Relaxed structures from a DFT study of Ca on Si's site in Si (Fd-3m)

They can include metastable forms and reference structures, such as a clean host or a free molecule. Learned potentials proposed many of the starting structures, and made any amorphous part.

A periodic cell (CaSi127), relaxed in r2SCAN:
128
Lattice="10.8887 -10.8887 0 10.8887 0 10.8887 0 -10.8887 10.8887" pbc="T T T"
Ca 11.62 -10.257 1.617
Si 7.464 -6.103 2.047
Si 4.759 -3.4 2.046
Si 9.731 -8.371 2.396
Si 2.596 -1.236 2.485
Si 11.562 -13.011 3.444
Si 8.777 -10.215 3.431
Si 6.121 -7.488 3.405
Si 3.393 -4.764 3.407
Si 10.223 -11.553 4.758
Si 12.913 -8.863 4.758
Si 7.447 -8.844 4.813
Si 4.759 -6.125 4.769
Si 10.203 -6.087 4.813
Si 2.039 -3.448 4.824
Si 7.486 -3.398 4.769
Si 4.809 -0.679 4.824
Si 8.845 -12.931 6.103
Si 14.295 -12.933 6.137
Si 11.567 -10.207 6.142
Si 3.398 -7.484 6.134
Si 8.842 -7.481 6.138
Si 6.123 -4.763 6.126
Si 11.564 -15.689 6.172
Si 6.092 -10.209 6.16
Si 10.205 -14.282 7.483
Si 7.495 -11.567 7.478
Si 12.933 -11.573 7.496
Si 4.739 -8.847 7.512
Si 10.202 -8.842 7.498
Si 15.641 -8.846 7.483
Si 2.036 -6.15 7.522
Si 7.481 -6.12 7.499
Si 12.927 -6.135 7.479
Si 4.766 -3.405 7.5
Si 10.207 -3.379 7.512
Si 7.511 -0.675 7.523
Si 8.838 -15.64 8.838
Si 6.134 -12.929 8.835
Si 11.608 -18.418 8.889
Si 14.295 -15.66 8.856
Si 11.565 -12.93 8.853
Si 17.02 -12.934 8.856
Si 3.358 -10.162 8.881
Si 8.844 -10.209 8.854
Si 14.289 -10.206 8.853
Si 6.114 -7.481 8.853
Si 11.569 -7.484 8.854
Si 8.841 -4.754 8.854
Si 10.233 -16.992 10.174
Si 7.481 -14.288 10.212
Si 12.932 -14.292 10.209
Si 10.206 -11.568 10.215
Si 15.652 -11.572 10.21
Si 4.781 -11.534 10.169
Si 18.352 -8.873 10.175
Si 7.482 -8.841 10.21
Si 12.929 -8.846 10.215
Si 4.774 -6.113 10.229
Si 10.201 -6.123 10.209
Si 15.648 -6.122 10.213
Si 7.473 -3.414 10.229
Si 12.894 -3.421 10.17
Si 1.98 -8.908 10.305
Si 10.268 -0.619 10.306
Si 3.458 -12.987 11.448
Si 14.28 -18.382 11.517
Si 8.768 -18.296 11.46
Si 19.742 -12.92 11.517
Si 17.012 -15.652 11.58
Si 6.116 -15.644 11.571
Si 11.563 -15.644 11.572
Si 8.843 -12.929 11.574
Si 14.287 -12.927 11.572
Si 6.13 -10.21 11.572
Si 11.567 -10.207 11.576
Si 17.004 -10.204 11.572
Si 8.848 -7.488 11.573
Si 14.29 -7.483 11.575
Si 11.569 -4.771 11.572
Si 12.95 -17.007 12.903
Si 10.208 -14.284 12.936
Si 15.648 -14.289 12.933
Si 7.49 -11.565 12.938
Si 12.928 -11.568 12.937
Si 18.367 -11.59 12.904
Si 4.767 -8.825 12.904
Si 10.206 -8.846 12.938
Si 15.645 -8.848 12.937
Si 7.487 -6.128 12.935
Si 12.925 -6.13 12.938
Si 10.185 -3.407 12.905
Si 14.371 -21.091 14.332
Si 17.018 -18.382 14.296
Si 11.575 -18.305 14.32
Si 19.742 -15.658 14.296
Si 8.849 -15.648 14.294
Si 14.281 -15.643 14.295
Si 6.124 -12.922 14.295
Si 11.567 -12.926 14.301
Si 17.003 -12.921 14.294
Si 8.849 -10.207 14.303
Si 14.286 -10.206 14.301
Si 11.567 -7.488 14.303
Si 15.653 -17.009 15.64
Si 18.368 -14.294 15.64
Si 12.927 -14.284 15.668
Si 10.21 -11.566 15.666
Si 15.643 -11.567 15.667
Si 7.49 -8.848 15.668
Si 12.926 -8.848 15.665
Si 10.207 -6.13 15.669
Si 14.291 -18.374 16.993
Si 19.745 -18.386 17.032
Si 17.01 -15.651 17.012
Si 11.568 -15.621 17.049
Si 8.845 -12.926 17.024
Si 14.277 -12.917 17.033
Si 11.567 -10.206 17.032
Si 17.049 -21.092 17.06
Si 18.373 -17.014 18.37
Si 15.649 -14.289 18.372
Si 12.92 -11.561 18.408
Si 10.214 -8.853 18.409
Si 16.999 -18.368 19.727
Si 14.289 -15.662 19.724
Si 19.779 -21.135 19.779
Si 11.522 -12.887 19.771

A periodic cell (CaSi127, charge +2), relaxed in r2SCAN:
128
Lattice="10.8887 -10.8887 0 10.8887 0 10.8887 0 -10.8887 10.8887" pbc="T T T"
Ca 11.57 -10.226 1.715
Si 7.453 -6.093 2.069
Si 4.791 -3.431 2.07
Si 9.698 -8.338 2.422
Si 2.566 -1.206 2.439
Si 6.11 -7.488 3.415
Si 3.4 -4.777 3.416
Si 11.576 -13.014 3.461
Si 8.767 -10.203 3.458
Si 10.23 -11.548 4.768
Si 12.906 -8.871 4.767
Si 7.436 -8.821 4.837
Si 4.76 -6.128 4.786
Si 10.181 -6.077 4.834
Si 2.066 -3.455 4.839
Si 7.488 -3.4 4.784
Si 4.814 -0.706 4.837
Si 8.843 -12.935 6.1
Si 3.393 -7.495 6.139
Si 6.125 -4.764 6.143
Si 11.553 -15.688 6.164
Si 14.299 -12.939 6.166
Si 6.091 -10.224 6.162
Si 11.568 -10.209 6.157
Si 8.839 -7.478 6.167
Si 10.206 -14.28 7.48
Si 7.499 -11.571 7.479
Si 12.933 -11.573 7.511
Si 4.746 -8.844 7.509
Si 10.204 -8.845 7.511
Si 15.638 -8.847 7.48
Si 2.043 -6.143 7.51
Si 7.474 -6.114 7.522
Si 12.929 -6.14 7.478
Si 4.774 -3.414 7.521
Si 10.203 -3.388 7.507
Si 7.501 -0.684 7.508
Si 8.834 -15.639 8.828
Si 6.139 -12.943 8.826
Si 11.551 -18.399 8.855
Si 14.283 -15.666 8.87
Si 11.562 -12.933 8.856
Si 17.025 -12.924 8.87
Si 3.379 -10.226 8.854
Si 8.845 -10.216 8.856
Si 14.293 -10.203 8.856
Si 6.112 -7.494 8.87
Si 11.575 -7.485 8.856
Si 8.854 -4.752 8.87
Si 10.218 -16.978 10.182
Si 7.487 -14.289 10.209
Si 12.928 -14.289 10.215
Si 4.8 -11.558 10.18
Si 10.208 -11.569 10.217
Si 15.648 -11.569 10.216
Si 1.969 -8.918 10.18
Si 18.337 -8.859 10.181
Si 7.489 -8.849 10.215
Si 12.929 -8.848 10.218
Si 4.746 -6.143 10.225
Si 10.209 -6.129 10.215
Si 15.648 -6.128 10.208
Si 7.502 -3.387 10.226
Si 12.917 -3.441 10.179
Si 10.273 -0.614 10.174
Si 8.755 -18.285 11.465
Si 3.49 -13.019 11.462
Si 14.231 -18.435 11.565
Si 6.122 -15.651 11.557
Si 17.012 -15.653 11.586
Si 11.558 -15.64 11.572
Si 8.845 -12.932 11.571
Si 14.287 -12.927 11.573
Si 19.795 -12.871 11.566
Si 6.139 -10.219 11.572
Si 11.569 -10.209 11.575
Si 16.999 -10.198 11.572
Si 8.851 -7.491 11.572
Si 14.293 -7.485 11.572
Si 11.579 -4.779 11.572
Si 12.923 -17.008 12.914
Si 10.206 -14.282 12.938
Si 15.647 -14.288 12.928
Si 7.495 -11.572 12.938
Si 12.929 -11.568 12.934
Si 18.367 -11.563 12.914
Si 4.769 -8.855 12.914
Si 10.21 -8.849 12.934
Si 15.643 -8.845 12.938
Si 7.489 -6.131 12.928
Si 12.933 -6.135 12.939
Si 10.214 -3.41 12.914
Si 14.372 -21.104 14.348
Si 17.014 -18.381 14.286
Si 11.563 -18.298 14.345
Si 14.286 -15.653 14.285
Si 19.74 -15.654 14.286
Si 8.848 -15.639 14.302
Si 6.138 -12.929 14.303
Si 11.57 -12.927 14.295
Si 17.012 -12.927 14.286
Si 8.851 -10.208 14.295
Si 14.287 -10.209 14.295
Si 11.569 -7.491 14.295
Si 15.653 -17.013 15.632
Si 12.927 -14.294 15.648
Si 18.372 -14.294 15.633
Si 15.652 -11.568 15.648
Si 7.484 -8.851 15.648
Si 10.21 -6.125 15.648
Si 10.209 -11.569 15.654
Si 12.929 -8.849 15.655
Si 14.294 -18.374 16.988
Si 19.728 -18.37 16.997
Si 17.012 -15.654 17
Si 11.582 -15.621 17.049
Si 8.855 -12.922 17.026
Si 14.297 -12.938 16.996
Si 11.568 -10.209 17.011
Si 17.046 -21.083 17.052
Si 18.372 -17.012 18.359
Si 15.654 -14.294 18.359
Si 12.938 -11.579 18.351
Si 10.199 -8.839 18.351
Si 19.756 -21.08 19.741
Si 16.998 -18.363 19.715
Si 14.302 -15.668 19.713
Si 11.585 -12.91 19.74

A periodic cell (CaSi127, charge -1, atomic moments summing to 0.4 μB), relaxed in r2SCAN:
128
Lattice="10.8887 -10.8887 0 10.8887 0 10.8887 0 -10.8887 10.8887" pbc="T T T"
Ca 11.928 -10.568 1.464
Si 7.462 -6.098 2.042
Si 4.735 -3.373 2.036
Si 9.982 -8.619 2.172
Si 2.816 -1.454 2.78
Si 8.81 -10.203 3.409
Si 6.124 -7.48 3.404
Si 3.392 -4.753 3.405
Si 11.54 -13.004 3.464
Si 10.205 -11.554 4.767
Si 7.466 -8.846 4.785
Si 12.915 -8.843 4.766
Si 4.755 -6.12 4.764
Si 10.209 -6.103 4.785
Si 2.025 -3.445 4.818
Si 7.483 -3.392 4.765
Si 4.807 -0.664 4.816
Si 8.842 -12.927 6.12
Si 14.291 -12.929 6.125
Si 6.111 -10.204 6.139
Si 11.57 -10.208 6.139
Si 3.397 -7.475 6.135
Si 8.845 -7.481 6.126
Si 6.119 -4.757 6.125
Si 11.565 -15.691 6.178
Si 10.202 -14.289 7.489
Si 7.484 -11.568 7.487
Si 12.936 -11.575 7.496
Si 4.755 -8.844 7.49
Si 10.204 -8.841 7.493
Si 15.65 -8.841 7.489
Si 2.031 -6.15 7.528
Si 7.482 -6.12 7.49
Si 12.931 -6.122 7.488
Si 4.759 -3.396 7.496
Si 10.206 -3.394 7.49
Si 7.511 -0.668 7.529
Si 8.837 -15.638 8.85
Si 6.117 -7.478 8.848
Si 8.841 -4.755 8.848
Si 11.597 -18.408 8.892
Si 14.295 -15.656 8.855
Si 6.12 -12.921 8.852
Si 11.566 -12.931 8.851
Si 17.019 -12.933 8.855
Si 3.375 -10.152 8.864
Si 8.843 -10.207 8.852
Si 14.293 -10.205 8.852
Si 11.57 -7.481 8.852
Si 10.216 -17.001 10.192
Si 7.474 -14.289 10.217
Si 12.931 -14.291 10.213
Si 10.207 -11.568 10.214
Si 15.654 -11.569 10.214
Si 4.757 -11.532 10.183
Si 18.363 -8.854 10.194
Si 7.481 -8.841 10.211
Si 12.931 -8.844 10.214
Si 4.777 -6.109 10.225
Si 10.203 -6.119 10.211
Si 15.65 -6.112 10.217
Si 7.472 -3.415 10.225
Si 12.894 -3.395 10.184
Si 2.006 -8.88 10.276
Si 10.242 -0.644 10.276
Si 14.289 -18.371 11.521
Si 8.782 -18.308 11.52
Si 3.412 -12.939 11.491
Si 19.733 -12.926 11.521
Si 17.016 -15.654 11.58
Si 6.113 -15.638 11.583
Si 11.564 -15.648 11.573
Si 8.841 -12.926 11.572
Si 14.289 -12.927 11.575
Si 6.124 -10.206 11.575
Si 11.566 -10.203 11.577
Si 17.01 -10.202 11.574
Si 8.845 -7.482 11.574
Si 14.289 -7.478 11.574
Si 11.568 -4.762 11.576
Si 12.946 -17.013 12.912
Si 10.204 -14.285 12.935
Si 15.652 -14.291 12.936
Si 7.488 -11.566 12.94
Si 12.928 -11.566 12.94
Si 18.374 -11.584 12.913
Si 4.762 -8.82 12.914
Si 10.204 -8.842 12.942
Si 15.648 -8.842 12.936
Si 7.487 -6.125 12.945
Si 12.928 -6.125 12.941
Si 10.182 -3.399 12.914
Si 17.017 -18.381 14.301
Si 11.565 -18.335 14.298
Si 19.743 -15.655 14.301
Si 8.843 -15.648 14.293
Si 14.283 -15.646 14.293
Si 6.117 -12.918 14.292
Si 11.563 -12.925 14.301
Si 17.008 -12.921 14.294
Si 8.843 -10.204 14.302
Si 14.287 -10.2 14.3
Si 11.566 -7.481 14.302
Si 14.365 -21.066 14.351
Si 15.652 -17.008 15.648
Si 18.369 -14.291 15.649
Si 12.929 -14.283 15.664
Si 10.205 -11.563 15.667
Si 15.645 -11.567 15.664
Si 7.489 -8.847 15.677
Si 12.925 -8.842 15.667
Si 10.208 -6.128 15.676
Si 14.29 -18.369 17.008
Si 19.743 -18.381 17.033
Si 11.566 -15.637 17.028
Si 17.009 -15.648 17.018
Si 8.838 -12.923 17.025
Si 14.276 -12.914 17.034
Si 11.566 -10.204 17.031
Si 17.052 -21.093 17.066
Si 18.372 -17.011 18.379
Si 15.647 -14.284 18.379
Si 12.919 -11.557 18.411
Si 10.212 -8.85 18.409
Si 17 -18.365 19.738
Si 14.284 -15.645 19.74
Si 19.77 -21.123 19.781
Si 11.514 -12.902 19.753

A periodic cell (CaSi127, charge +1, atomic moments summing to 0.4 μB), relaxed in r2SCAN:
128
Lattice="10.8887 -10.8887 0 10.8887 0 10.8887 0 -10.8887 10.8887" pbc="T T T"
Ca 11.584 -10.229 1.637
Si 4.783 -3.423 2.048
Si 7.46 -6.099 2.05
Si 9.712 -8.35 2.437
Si 2.566 -1.203 2.462
Si 6.118 -7.486 3.409
Si 3.4 -4.769 3.41
Si 11.561 -13.013 3.457
Si 8.77 -10.217 3.453
Si 10.228 -11.55 4.767
Si 12.911 -8.867 4.767
Si 7.442 -8.833 4.825
Si 4.76 -6.126 4.778
Si 10.193 -6.08 4.825
Si 2.05 -3.45 4.828
Si 7.486 -3.4 4.777
Si 4.811 -0.69 4.828
Si 8.847 -12.931 6.107
Si 3.397 -7.49 6.139
Si 6.124 -4.764 6.137
Si 11.563 -15.687 6.167
Si 14.296 -12.935 6.151
Si 6.092 -10.214 6.162
Si 11.569 -10.208 6.153
Si 8.842 -7.481 6.154
Si 10.209 -14.282 7.483
Si 7.496 -11.568 7.481
Si 12.933 -11.573 7.505
Si 4.744 -8.847 7.514
Si 10.205 -8.845 7.505
Si 15.642 -8.849 7.483
Si 2.039 -6.146 7.517
Si 7.478 -6.119 7.511
Si 12.928 -6.135 7.482
Si 4.768 -3.409 7.51
Si 10.204 -3.383 7.516
Si 7.507 -0.681 7.519
Si 8.841 -15.64 8.836
Si 6.136 -12.935 8.834
Si 11.574 -18.403 8.869
Si 14.29 -15.664 8.864
Si 11.566 -12.931 8.856
Si 17.022 -12.932 8.864
Si 3.375 -10.204 8.866
Si 8.845 -10.211 8.856
Si 14.292 -10.206 8.857
Si 6.113 -7.487 8.864
Si 11.572 -7.485 8.857
Si 8.845 -4.755 8.865
Si 10.226 -16.987 10.184
Si 7.487 -14.289 10.21
Si 12.932 -14.291 10.213
Si 10.208 -11.569 10.216
Si 15.651 -11.572 10.214
Si 4.79 -11.549 10.182
Si 1.988 -8.902 10.221
Si 18.347 -8.866 10.185
Si 7.486 -8.845 10.213
Si 12.929 -8.848 10.217
Si 4.758 -6.13 10.231
Si 10.206 -6.126 10.214
Si 15.649 -6.126 10.212
Si 7.491 -3.397 10.23
Si 12.909 -3.43 10.183
Si 10.265 -0.626 10.221
Si 14.255 -18.41 11.546
Si 8.767 -18.295 11.474
Si 3.48 -13.008 11.467
Si 19.771 -12.894 11.546
Si 6.123 -15.651 11.563
Si 17.013 -15.652 11.581
Si 11.563 -15.641 11.574
Si 8.846 -12.93 11.573
Si 14.29 -12.93 11.574
Si 6.136 -10.213 11.574
Si 11.568 -10.208 11.577
Si 17.002 -10.203 11.575
Si 8.848 -7.488 11.574
Si 14.291 -7.485 11.575
Si 11.573 -4.776 11.575
Si 12.938 -17.006 12.911
Si 10.208 -14.283 12.938
Si 15.65 -14.29 12.934
Si 7.492 -11.569 12.938
Si 12.93 -11.569 12.936
Si 18.367 -11.578 12.912
Si 4.77 -8.838 12.91
Si 10.207 -8.847 12.937
Si 15.645 -8.847 12.94
Si 7.487 -6.127 12.934
Si 12.93 -6.132 12.94
Si 10.199 -3.409 12.912
Si 14.375 -21.087 14.347
Si 17.016 -18.381 14.294
Si 11.578 -18.296 14.342
Si 19.741 -15.656 14.294
Si 8.847 -15.645 14.297
Si 14.286 -15.65 14.294
Si 6.129 -12.928 14.297
Si 11.569 -12.926 14.299
Si 17.01 -12.925 14.295
Si 8.85 -10.208 14.3
Si 14.287 -10.207 14.3
Si 11.569 -7.49 14.3
Si 15.654 -17.013 15.642
Si 18.372 -14.294 15.643
Si 12.928 -14.289 15.659
Si 10.209 -11.568 15.662
Si 15.649 -11.566 15.659
Si 7.488 -8.85 15.661
Si 12.929 -8.848 15.663
Si 10.211 -6.128 15.661
Si 14.291 -18.375 16.996
Si 19.737 -18.377 17.016
Si 17.013 -15.653 17.011
Si 8.85 -12.925 17.027
Si 14.289 -12.928 17.015
Si 11.568 -10.208 17.021
Si 17.048 -21.092 17.057
Si 11.574 -15.619 17.052
Si 18.374 -17.014 18.37
Si 15.652 -14.292 18.369
Si 12.931 -11.57 18.377
Si 10.207 -8.846 18.379
Si 17.001 -18.369 19.725
Si 14.296 -15.664 19.723
Si 19.763 -21.102 19.757
Si 11.564 -12.903 19.754

A periodic cell (CaSi53, charge -2), relaxed in r2SCAN:
54
Lattice="8.1665 -8.1665 0 8.1665 0 8.1665 0 -8.1665 8.1665" pbc="T T T"
Ca 8.368 -6.997 1.37
Si 2.095 -0.731 1.911
Si 4.807 -3.458 1.985
Si 6.672 -5.307 2.811
Si 8.937 -10.228 3.319
Si 6.102 -7.532 3.437
Si 3.428 -4.784 3.384
Si 7.561 -8.891 4.687
Si 10.254 -6.208 4.691
Si 2.043 -3.433 4.707
Si 4.796 -0.688 4.707
Si 4.746 -6.157 4.786
Si 7.512 -3.39 4.794
Si 8.934 -12.981 6.082
Si 6.164 -10.234 6.058
Si 11.604 -10.247 6.072
Si 3.382 -7.488 6.143
Si 8.872 -7.517 6.095
Si 6.128 -4.777 6.136
Si 7.546 -11.602 7.398
Si 4.783 -8.886 7.423
Si 10.241 -8.887 7.44
Si 12.954 -6.191 7.396
Si 10.243 -3.429 7.427
Si 1.969 -6.231 7.479
Si 7.505 -6.151 7.459
Si 4.775 -3.417 7.495
Si 7.599 -0.595 7.488
Si 6.138 -12.955 8.732
Si 11.542 -13.001 8.728
Si 14.361 -10.182 8.728
Si 3.442 -10.255 8.808
Si 8.859 -10.238 8.815
Si 6.136 -7.529 8.81
Si 11.589 -7.504 8.814
Si 8.879 -4.783 8.809
Si 10.232 -11.623 10.143
Si 12.979 -8.875 10.14
Si 4.753 -6.154 10.138
Si 7.51 -3.395 10.139
Si 7.494 -8.881 10.184
Si 10.228 -6.143 10.183
Si 11.59 -15.746 11.488
Si 14.32 -12.965 11.489
Si 11.586 -10.23 11.519
Si 8.864 -7.516 11.549
Si 8.89 -12.916 11.612
Si 6.135 -10.254 11.552
Si 12.962 -11.603 12.86
Si 10.236 -8.876 12.906
Si 7.5 -6.141 12.897
Si 11.592 -12.972 14.224
Si 14.335 -15.735 14.25
Si 8.85 -10.19 14.317

A periodic cell (CaSi127, charge -2), relaxed in r2SCAN:
128
Lattice="10.8887 -10.8887 0 10.8887 0 10.8887 0 -10.8887 10.8887" pbc="T T T"
Si 7.486 -6.127 2.027
Si 4.762 -3.398 2.035
Si 2.069 -0.703 2.01
Si 9.383 -8.018 2.853
Si 11.637 -12.938 3.386
Si 6.131 -7.485 3.41
Si 3.408 -4.764 3.41
Si 8.8 -10.244 3.464
Si 10.251 -11.592 4.744
Si 12.958 -8.889 4.747
Si 7.462 -8.854 4.801
Si 4.762 -6.132 4.764
Si 10.218 -6.102 4.803
Si 2.037 -3.418 4.773
Si 7.495 -3.402 4.763
Si 4.782 -0.676 4.774
Si 11.576 -15.654 6.128
Si 8.855 -12.925 6.112
Si 14.296 -12.935 6.124
Si 11.572 -10.21 6.127
Si 3.402 -7.489 6.136
Si 8.845 -7.485 6.145
Si 6.126 -4.764 6.129
Si 6.099 -10.202 6.165
Si 10.208 -14.289 7.479
Si 7.487 -11.573 7.482
Si 12.935 -11.572 7.484
Si 4.738 -8.86 7.516
Si 10.211 -8.847 7.493
Si 15.653 -8.844 7.48
Si 2.032 -6.123 7.48
Si 7.485 -6.123 7.501
Si 12.935 -6.125 7.483
Si 4.764 -3.402 7.493
Si 10.222 -3.375 7.517
Si 7.484 -0.672 7.478
Si 11.624 -18.394 8.845
Si 8.852 -15.656 8.844
Si 6.13 -12.933 8.848
Si 11.572 -12.934 8.848
Si 14.296 -10.21 8.848
Si 14.294 -15.662 8.851
Si 17.023 -12.932 8.851
Si 3.376 -10.193 8.877
Si 8.846 -10.211 8.851
Si 6.114 -7.484 8.858
Si 11.572 -7.484 8.851
Si 8.845 -4.753 8.857
Si 10.239 -17.022 10.174
Si 7.484 -14.298 10.206
Si 12.931 -14.298 10.208
Si 4.756 -11.576 10.201
Si 10.21 -11.573 10.207
Si 15.66 -11.57 10.209
Si 1.99 -8.903 10.228
Si 7.481 -8.851 10.209
Si 18.384 -8.879 10.172
Si 12.935 -8.848 10.206
Si 4.762 -6.125 10.23
Si 10.212 -6.118 10.209
Si 15.66 -6.121 10.205
Si 7.487 -3.4 10.229
Si 12.938 -3.394 10.202
Si 10.265 -0.625 10.227
Si 14.271 -18.408 11.508
Si 8.82 -18.349 11.507
Si 19.77 -12.909 11.506
Si 11.563 -15.658 11.572
Si 17.012 -15.65 11.563
Si 6.112 -15.64 11.577
Si 3.409 -12.935 11.582
Si 8.846 -12.935 11.57
Si 14.293 -12.931 11.57
Si 6.116 -10.214 11.569
Si 11.569 -10.207 11.572
Si 17.019 -10.202 11.571
Si 8.846 -7.485 11.566
Si 14.296 -7.484 11.569
Si 11.576 -4.755 11.569
Ca 11.055 -20.585 12.224
Si 12.943 -17.032 12.9
Si 10.202 -14.295 12.935
Si 15.655 -14.292 12.932
Si 7.484 -11.573 12.928
Si 12.931 -11.571 12.931
Si 18.395 -11.58 12.898
Si 4.738 -8.856 12.917
Si 10.207 -8.844 12.931
Si 15.655 -8.84 12.933
Si 7.484 -6.121 12.926
Si 12.936 -6.122 12.928
Si 10.22 -3.374 12.915
Si 14.304 -21.163 14.277
Si 17.006 -18.387 14.273
Si 8.846 -15.664 14.299
Si 14.284 -15.661 14.285
Si 19.751 -15.642 14.272
Si 6.128 -12.935 14.299
Si 11.567 -12.933 14.296
Si 17.024 -12.921 14.285
Si 8.846 -10.212 14.292
Si 14.294 -10.207 14.295
Si 11.575 -7.484 14.293
Si 11.609 -18.33 14.354
Si 15.654 -17.02 15.64
Si 18.383 -14.291 15.639
Si 7.482 -8.847 15.647
Si 10.21 -6.118 15.647
Si 12.929 -14.297 15.654
Si 10.21 -11.569 15.657
Si 15.66 -11.566 15.655
Si 12.931 -8.849 15.657
Si 17.016 -21.102 17.018
Si 14.288 -18.381 17.002
Si 19.745 -18.382 17.009
Si 17.016 -15.653 17.003
Si 8.849 -12.931 17.024
Si 14.289 -12.928 17.011
Si 11.57 -10.209 17.025
Si 11.564 -15.625 17.055
Si 18.38 -17.016 18.363
Si 15.656 -14.293 18.367
Si 12.935 -11.572 18.386
Si 10.209 -8.847 18.389
Si 19.753 -21.151 19.731
Si 17.02 -18.377 19.733
Si 14.294 -15.657 19.736
Si 11.556 -12.901 19.767

A periodic cell (CaSi53), relaxed in r2SCAN:
54
Lattice="8.1665 -8.1665 0 8.1665 0 8.1665 0 -8.1665 8.1665" pbc="T T T"
Ca 7.831 -7.716 0.456
Si 1.941 -0.648 1.927
Si 4.789 -3.399 2.054
Si 7.413 -5.789 2.422
Si 8.909 -10.208 3.375
Si 6.162 -7.491 3.444
Si 3.425 -4.77 3.41
Si 4.629 -0.646 4.673
Si 7.546 -8.871 4.757
Si 4.763 -6.146 4.77
Si 10.236 -6.099 4.805
Si 2.023 -3.433 4.757
Si 7.378 -3.202 4.978
Si 8.92 -12.985 6.147
Si 6.175 -10.207 6.139
Si 11.569 -10.244 6.108
Si 8.874 -7.49 6.136
Si 3.406 -7.446 6.179
Si 6.101 -4.798 6.17
Si 6.931 -1.449 6.728
Si 7.555 -11.584 7.467
Si 10.238 -8.868 7.475
Si 4.785 -8.849 7.478
Si 13.028 -6.179 7.506
Si 7.505 -6.144 7.493
Si 4.658 -3.509 7.515
Si 10.335 -3.439 7.534
Si 1.919 -6.284 7.557
Si 11.453 -13.034 8.832
Si 14.25 -10.357 8.816
Si 11.604 -7.505 8.837
Si 8.884 -4.776 8.836
Si 6.191 -12.917 8.863
Si 3.438 -10.168 8.894
Si 8.871 -10.208 8.86
Si 6.124 -7.485 8.856
Si 10.237 -11.555 10.22
Si 7.499 -8.843 10.2
Si 13.007 -8.843 10.168
Si 4.729 -6.134 10.193
Si 10.248 -6.134 10.197
Si 7.526 -3.424 10.206
Si 11.441 -15.639 11.483
Si 14.308 -12.965 11.542
Si 6.097 -10.152 11.572
Si 11.654 -10.207 11.556
Si 8.88 -7.496 11.557
Si 8.913 -12.761 11.751
Si 13.007 -11.575 12.923
Si 10.317 -8.803 12.89
Si 7.527 -6.127 12.912
Si 14.25 -15.707 14.141
Si 11.679 -12.952 14.307
Si 9.102 -10.176 14.33

A periodic cell (CaSi127), relaxed in r2SCAN:
128
Lattice="10.8887 -10.8887 0 10.8887 0 10.8887 0 -10.8887 10.8887" pbc="T T T"
Ca 10.649 -10.378 0.47
Si 1.943 -0.627 1.988
Si 7.452 -6.105 2.053
Si 4.759 -3.387 2.064
Si 9.946 -8.465 2.446
Si 11.622 -12.922 3.408
Si 6.116 -7.496 3.408
Si 3.399 -4.76 3.418
Si 8.826 -10.228 3.463
Si 4.723 -0.68 4.738
Si 10.236 -11.59 4.778
Si 12.966 -8.867 4.789
Si 7.45 -8.847 4.799
Si 4.762 -6.124 4.769
Si 10.193 -6.095 4.802
Si 2.029 -3.415 4.786
Si 7.493 -3.4 4.772
Si 11.561 -15.653 6.131
Si 8.844 -12.925 6.137
Si 14.285 -12.935 6.129
Si 11.568 -10.202 6.138
Si 3.402 -7.482 6.134
Si 8.845 -7.493 6.139
Si 6.128 -4.764 6.13
Si 6.107 -10.216 6.153
Si 7.407 -0.669 7.427
Si 10.206 -14.289 7.491
Si 7.479 -11.571 7.501
Si 12.928 -11.571 7.49
Si 4.758 -8.844 7.497
Si 10.205 -8.849 7.501
Si 15.648 -8.839 7.497
Si 2.027 -6.117 7.476
Si 7.485 -6.125 7.495
Si 12.921 -6.113 7.498
Si 4.756 -3.407 7.49
Si 10.201 -3.355 7.542
Si 14.283 -15.662 8.849
Si 17.007 -12.935 8.849
Si 11.629 -18.383 8.862
Si 8.848 -15.649 8.86
Si 6.11 -12.921 8.868
Si 11.565 -12.928 8.855
Si 3.388 -10.157 8.882
Si 8.837 -10.205 8.863
Si 14.286 -10.206 8.853
Si 6.117 -7.482 8.859
Si 11.568 -7.486 8.858
Si 8.846 -4.769 8.869
Si 9.616 -1.383 9.511
Si 10.244 -17.007 10.192
Si 7.481 -14.286 10.214
Si 12.931 -14.29 10.208
Si 4.736 -11.56 10.22
Si 10.202 -11.569 10.214
Si 15.642 -11.577 10.205
Si 12.925 -8.851 10.216
Si 18.389 -8.871 10.222
Si 7.474 -8.845 10.219
Si 4.727 -6.151 10.22
Si 10.205 -6.134 10.219
Si 15.663 -6.137 10.213
Si 7.431 -3.453 10.22
Si 1.966 -8.911 10.258
Si 12.985 -3.415 10.257
Si 14.251 -18.42 11.536
Si 8.841 -18.334 11.555
Si 16.962 -15.69 11.577
Si 6.105 -15.635 11.571
Si 11.57 -15.643 11.58
Si 19.689 -13.015 11.583
Si 3.388 -12.891 11.63
Si 8.838 -12.924 11.581
Si 14.287 -12.931 11.58
Si 6.107 -10.206 11.578
Si 11.557 -10.205 11.58
Si 16.999 -10.213 11.571
Si 8.835 -7.485 11.582
Si 14.287 -7.485 11.573
Si 11.568 -4.767 11.575
Si 12.962 -16.995 12.908
Si 10.205 -14.284 12.933
Si 15.65 -14.29 12.938
Si 7.475 -11.562 12.935
Si 12.922 -11.568 12.932
Si 18.376 -11.559 12.92
Si 4.733 -8.851 12.93
Si 10.198 -8.843 12.942
Si 15.641 -8.849 12.933
Si 7.467 -6.125 12.934
Si 12.932 -6.121 12.937
Si 10.234 -3.4 12.955
Si 14.247 -21.136 14.251
Si 16.997 -18.382 14.289
Si 8.848 -15.652 14.291
Si 19.732 -15.656 14.289
Si 14.291 -15.643 14.312
Si 6.128 -12.925 14.306
Si 11.566 -12.93 14.301
Si 17.028 -12.933 14.298
Si 8.835 -10.205 14.302
Si 14.286 -10.214 14.299
Si 11.567 -7.482 14.298
Si 11.669 -18.293 14.378
Si 15.661 -11.569 15.65
Si 15.655 -17.012 15.659
Si 12.919 -14.291 15.668
Si 18.385 -14.295 15.659
Si 10.203 -11.567 15.652
Si 7.468 -8.844 15.655
Si 12.932 -8.841 15.655
Si 10.202 -6.123 15.655
Si 16.947 -21.085 16.975
Si 14.292 -18.358 17.038
Si 19.731 -18.379 17.017
Si 11.549 -15.635 17.045
Si 17.012 -15.649 17.023
Si 8.84 -12.912 17.026
Si 14.299 -12.928 17.013
Si 11.566 -10.206 17.011
Si 18.384 -17.009 18.377
Si 15.654 -14.288 18.383
Si 12.976 -11.524 18.359
Si 10.234 -8.825 18.376
Si 19.682 -21.101 19.636
Si 17.036 -18.38 19.742
Si 14.306 -15.661 19.748
Si 11.712 -12.945 19.727
